Relaxed structures: Zn2SnSiP4

In Zn2SnSiP4, one Si atom in 5 was replaced by Ge, In or Pb. All runs used one cell of 40 atoms, in which the atoms and the lattice relaxed.

Ge substituting for Si in Zn2SnSiP4 (I-4), 1 in 5, relaxed in r2SCAN:
{"group": "I-4", "cell": {"a": 12.339, "c": 10.931}, "sites": [["Ge", "2a", 0, 0, 0], ["P", "8g", 0.0411, 0.6444, 0.6159], ["P", "8g", 0.0453, 0.1584, 0.3837], ["P", "8g", 0.0566, 0.1457, 0.8792], ["P", "8g", 0.0585, 0.6553, 0.1174], ["P", "8g", 0.2427, 0.2456, 0.6159], ["Si", "8g", 0.1006, 0.3001, 0.4998], ["Sn", "2c", 0, 0.5, 0.25], ["Sn", "8g", 0.1003, 0.7991, 0.7486], ["Zn", "2b", 0, 0, 0.5], ["Zn", "2d", 0, 0.5, 0.75], ["Zn", "8g", 0.0992, 0.3009, 0.9999], ["Zn", "8g", 0.1003, 0.7992, 0.252]]}

Ge substituting for Si in Zn2SnSiP4 (I-4), 1 in 5, relaxed in PBEsol:
{"group": "I-4", "cell": {"a": 12.28, "c": 10.895}, "sites": [["Ge", "2a", 0, 0, 0], ["P", "8g", 0.0415, 0.6433, 0.6157], ["P", "8g", 0.0443, 0.1578, 0.3839], ["P", "8g", 0.0577, 0.1463, 0.8792], ["P", "8g", 0.058, 0.6563, 0.1174], ["P", "8g", 0.2434, 0.2446, 0.6157], ["Si", "8g", 0.1007, 0.3001, 0.4998], ["Sn", "2c", 0, 0.5, 0.25], ["Sn", "8g", 0.1003, 0.7991, 0.7485], ["Zn", "2b", 0, 0, 0.5], ["Zn", "2d", 0, 0.5, 0.75], ["Zn", "8g", 0.0991, 0.3009, 0.9999], ["Zn", "8g", 0.1003, 0.7991, 0.2521]]}

Ge substituting for Si in Zn2SnSiP4 (I-4), 1 in 5, relaxed in r2SCAN+rVV10:
{"group": "I-4", "cell": {"a": 12.3, "c": 10.898}, "sites": [["Ge", "2a", 0, 0, 0], ["P", "8g", 0.0412, 0.6442, 0.6159], ["P", "8g", 0.0451, 0.1582, 0.3837], ["P", "8g", 0.0569, 0.1457, 0.8792], ["P", "8g", 0.0583, 0.6555, 0.1174], ["P", "8g", 0.2429, 0.2453, 0.6159], ["Si", "8g", 0.1006, 0.3001, 0.4998], ["Sn", "2c", 0, 0.5, 0.25], ["Sn", "8g", 0.1003, 0.7991, 0.7486], ["Zn", "2b", 0, 0, 0.5], ["Zn", "2d", 0, 0.5, 0.75], ["Zn", "8g", 0.0992, 0.3009, 0.9999], ["Zn", "8g", 0.1002, 0.7992, 0.252]]}

In substituting for Si in Zn2SnSiP4 (I-4), 1 in 5, relaxed in r2SCAN:
{"group": "I-4", "cell": {"a": 12.377, "c": 10.991}, "sites": [["In", "2a", 0, 0, 0], ["P", "8g", 0.0389, 0.6429, 0.613], ["P", "8g", 0.046, 0.1581, 0.3836], ["P", "8g", 0.0592, 0.6564, 0.1196], ["P", "8g", 0.0608, 0.1558, 0.8699], ["P", "8g", 0.2465, 0.2479, 0.613], ["Si", "8g", 0.1026, 0.2999, 0.4986], ["Sn", "2c", 0, 0.5, 0.25], ["Sn", "8g", 0.099, 0.7966, 0.7462], ["Zn", "2b", 0, 0, 0.5], ["Zn", "2d", 0, 0.5, 0.75], ["Zn", "8g", 0.0966, 0.303, 0.9984], ["Zn", "8g", 0.1028, 0.7979, 0.2569]]}

In substituting for Si in Zn2SnSiP4 (I-4), 1 in 5, relaxed in PBEsol:
{"group": "I-4", "cell": {"a": 12.315, "c": 10.951}, "sites": [["In", "2a", 0, 0, 0], ["P", "8g", 0.0393, 0.6419, 0.6129], ["P", "8g", 0.045, 0.1575, 0.3838], ["P", "8g", 0.0588, 0.6575, 0.1196], ["P", "8g", 0.0618, 0.1559, 0.8702], ["P", "8g", 0.247, 0.7526, 0.3872], ["Si", "8g", 0.1028, 0.2997, 0.4986], ["Sn", "2c", 0, 0.5, 0.25], ["Sn", "8g", 0.0989, 0.7967, 0.7462], ["Zn", "2b", 0, 0, 0.5], ["Zn", "2d", 0, 0.5, 0.75], ["Zn", "8g", 0.0963, 0.3032, 0.9985], ["Zn", "8g", 0.1029, 0.7977, 0.2572]]}

In substituting for Si in Zn2SnSiP4 (I-4), 1 in 5, relaxed in r2SCAN+rVV10:
{"group": "I-4", "cell": {"a": 12.336, "c": 10.957}, "sites": [["In", "2a", 0, 0, 0], ["P", "8g", 0.039, 0.6426, 0.613], ["P", "8g", 0.0458, 0.1579, 0.3837], ["P", "8g", 0.0591, 0.6567, 0.1197], ["P", "8g", 0.061, 0.1559, 0.8699], ["P", "8g", 0.2468, 0.2476, 0.6129], ["Si", "8g", 0.1027, 0.2998, 0.4986], ["Sn", "2c", 0, 0.5, 0.25], ["Sn", "8g", 0.099, 0.7966, 0.7462], ["Zn", "2b", 0, 0, 0.5], ["Zn", "2d", 0, 0.5, 0.75], ["Zn", "8g", 0.0964, 0.3031, 0.9985], ["Zn", "8g", 0.1027, 0.7979, 0.2571]]}

Pb substituting for Si in Zn2SnSiP4 (I-4), 1 in 5, relaxed in r2SCAN:
{"group": "I-4", "cell": {"a": 12.397, "c": 11.02}, "sites": [["P", "8g", 0.0386, 0.6427, 0.6129], ["P", "8g", 0.0464, 0.1584, 0.3846], ["P", "8g", 0.0594, 0.656, 0.1198], ["P", "8g", 0.0615, 0.1591, 0.8661], ["P", "8g", 0.2462, 0.248, 0.6128], ["Pb", "2a", 0, 0, 0], ["Si", "8g", 0.1027, 0.3002, 0.4987], ["Sn", "2c", 0, 0.5, 0.25], ["Sn", "8g", 0.101, 0.7959, 0.7442], ["Zn", "2b", 0, 0, 0.5], ["Zn", "2d", 0, 0.5, 0.75], ["Zn", "8g", 0.0965, 0.3043, 0.9999], ["Zn", "8g", 0.102, 0.7963, 0.2584]]}

Pb substituting for Si in Zn2SnSiP4 (I-4), 1 in 5, relaxed in PBEsol:
{"group": "I-4", "cell": {"a": 12.335, "c": 10.98}, "sites": [["P", "8g", 0.0389, 0.6416, 0.6128], ["P", "8g", 0.0453, 0.1578, 0.3848], ["P", "8g", 0.0591, 0.6571, 0.1198], ["P", "8g", 0.0626, 0.1597, 0.8661], ["P", "8g", 0.247, 0.2471, 0.6125], ["Pb", "2a", 0, 0, 0], ["Si", "8g", 0.1028, 0.3001, 0.4988], ["Sn", "2c", 0, 0.5, 0.25], ["Sn", "8g", 0.101, 0.796, 0.7441], ["Zn", "2b", 0, 0, 0.5], ["Zn", "2d", 0, 0.5, 0.75], ["Zn", "8g", 0.0962, 0.3043, 0], ["Zn", "8g", 0.1019, 0.7961, 0.2587]]}

Pb substituting for Si in Zn2SnSiP4 (I-4), 1 in 5, relaxed in r2SCAN+rVV10:
{"group": "I-4", "cell": {"a": 12.355, "c": 10.987}, "sites": [["P", "8g", 0.0387, 0.6424, 0.6129], ["P", "8g", 0.0461, 0.1582, 0.3846], ["P", "8g", 0.0593, 0.6563, 0.1199], ["P", "8g", 0.0617, 0.1592, 0.8661], ["P", "8g", 0.2465, 0.2478, 0.6127], ["Pb", "2a", 0, 0, 0], ["Si", "8g", 0.1027, 0.3002, 0.4988], ["Sn", "2c", 0, 0.5, 0.25], ["Sn", "8g", 0.1011, 0.796, 0.7442], ["Zn", "2b", 0, 0, 0.5], ["Zn", "2d", 0, 0.5, 0.75], ["Zn", "8g", 0.0964, 0.3043, 0], ["Zn", "8g", 0.1019, 0.7962, 0.2586]]}
